Relaxed structures: Cu2CdSnS4

In Cu2CdSnS4, one Cd atom in 4 was replaced by Na or Tl. All runs used one cell of 32 atoms, in which the atoms and the lattice relaxed.

Cu2CdSnS4 (I-42m), relaxed in SG4 (VASP):
{"group": "I-42m", "cell": {"a": 5.542, "c": 10.782}, "sites": [["Cd", "2a", 0, 0, 0], ["Cu", "4d", 0, 0.5, 0.25], ["S", "8i", 0.2428, 0.2428, 0.3585], ["Sn", "2b", 0, 0, 0.5]]}

Na substituting for Cd in Cu2CdSnS4 (I-42m), 1 in 4, relaxed in r2SCAN (our DFT code):
{"group": "I-4m2", "cell": {"a": 7.913, "c": 21.752}, "sites": [["Cd", "2b", 0, 0, 0.5], ["Cd", "2c", 0, 0.5, 0.25], ["Cd", "2d", 0, 0.5, 0.75], ["Cu", "16j", 0.2483, 0.2491, 0.6244], ["Na", "2a", 0, 0, 0], ["S", "8i", 0, 0.2389, 0.6812], ["S", "8i", 0, 0.2437, 0.1794], ["S", "8i", 0, 0.2605, 0.4313], ["S", "8i", 0, 0.2629, 0.9273], ["Sn", "4e", 0, 0, 0.2482], ["Sn", "4f", 0, 0.5, 0.5038]]}

Na substituting for Cd in Cu2CdSnS4 (I-42m), 1 in 4, relaxed in PBEsol (our DFT code):
{"group": "I-4m2", "cell": {"a": 7.833, "c": 21.681}, "sites": [["Cd", "2b", 0, 0, 0.5], ["Cd", "2c", 0, 0.5, 0.25], ["Cd", "2d", 0, 0.5, 0.75], ["Cu", "16j", 0.2481, 0.2484, 0.6248], ["Na", "2a", 0, 0, 0], ["S", "8i", 0, 0.2408, 0.6805], ["S", "8i", 0, 0.2462, 0.1784], ["S", "8i", 0, 0.2584, 0.4305], ["S", "8i", 0, 0.2616, 0.926], ["Sn", "4e", 0, 0, 0.248], ["Sn", "4f", 0, 0.5, 0.504]]}

Na substituting for Cd in Cu2CdSnS4 (I-42m), 1 in 4, relaxed in SG4 (VASP):
{"group": "I-4m2", "cell": {"a": 7.847, "c": 21.599}, "sites": [["Cd", "2b", 0, 0, 0.5], ["Cd", "2c", 0, 0.5, 0.25], ["Cd", "2d", 0, 0.5, 0.75], ["Cu", "16j", 0.2479, 0.2483, 0.6248], ["Na", "2a", 0, 0, 0], ["S", "8i", 0, 0.2398, 0.6806], ["S", "8i", 0, 0.2454, 0.1784], ["S", "8i", 0, 0.2596, 0.4306], ["S", "8i", 0, 0.2622, 0.926], ["Sn", "4e", 0, 0, 0.2479], ["Sn", "4f", 0, 0.5, 0.5042]]}

Tl substituting for Cd in Cu2CdSnS4 (I-42m), 1 in 4, relaxed in r2SCAN (our DFT code):
{"group": "I-4m2", "cell": {"a": 7.971, "c": 21.702}, "sites": [["Cd", "2b", 0, 0, 0.5], ["Cd", "2c", 0, 0.5, 0.25], ["Cd", "2d", 0, 0.5, 0.75], ["Cu", "16j", 0.2471, 0.248, 0.3741], ["S", "8i", 0, 0.238, 0.682], ["S", "8i", 0, 0.2437, 0.1793], ["S", "8i", 0, 0.2591, 0.4309], ["S", "8i", 0, 0.2735, 0.9239], ["Sn", "4e", 0, 0, 0.2477], ["Sn", "4f", 0, 0.5, 0.5012], ["Tl", "2a", 0, 0, 0]]}

Tl substituting for Cd in Cu2CdSnS4 (I-42m), 1 in 4, relaxed in PBEsol (our DFT code):
{"group": "I-4m2", "cell": {"a": 7.885, "c": 21.632}, "sites": [["Cd", "2b", 0, 0, 0.5], ["Cd", "2c", 0, 0.5, 0.25], ["Cd", "2d", 0, 0.5, 0.75], ["Cu", "16j", 0.2471, 0.2486, 0.3741], ["S", "8i", 0, 0.2411, 0.6807], ["S", "8i", 0, 0.2457, 0.1786], ["S", "8i", 0, 0.2564, 0.4297], ["S", "8i", 0, 0.2704, 0.9237], ["Sn", "4e", 0, 0, 0.2482], ["Sn", "4f", 0, 0.5, 0.5007], ["Tl", "2a", 0, 0, 0]]}

Tl substituting for Cd in Cu2CdSnS4 (I-42m), 1 in 4, relaxed in SG4 (VASP):
{"group": "I-4m2", "cell": {"a": 7.904, "c": 21.552}, "sites": [["Cd", "2b", 0, 0, 0.5], ["Cd", "2c", 0, 0.5, 0.25], ["Cd", "2d", 0, 0.5, 0.75], ["Cu", "16j", 0.2471, 0.2486, 0.3742], ["S", "8i", 0, 0.2401, 0.6808], ["S", "8i", 0, 0.2447, 0.1786], ["S", "8i", 0, 0.2575, 0.4298], ["S", "8i", 0, 0.2711, 0.9237], ["Sn", "4e", 0, 0, 0.2481], ["Sn", "4f", 0, 0.5, 0.5007], ["Tl", "2a", 0, 0, 0]]}
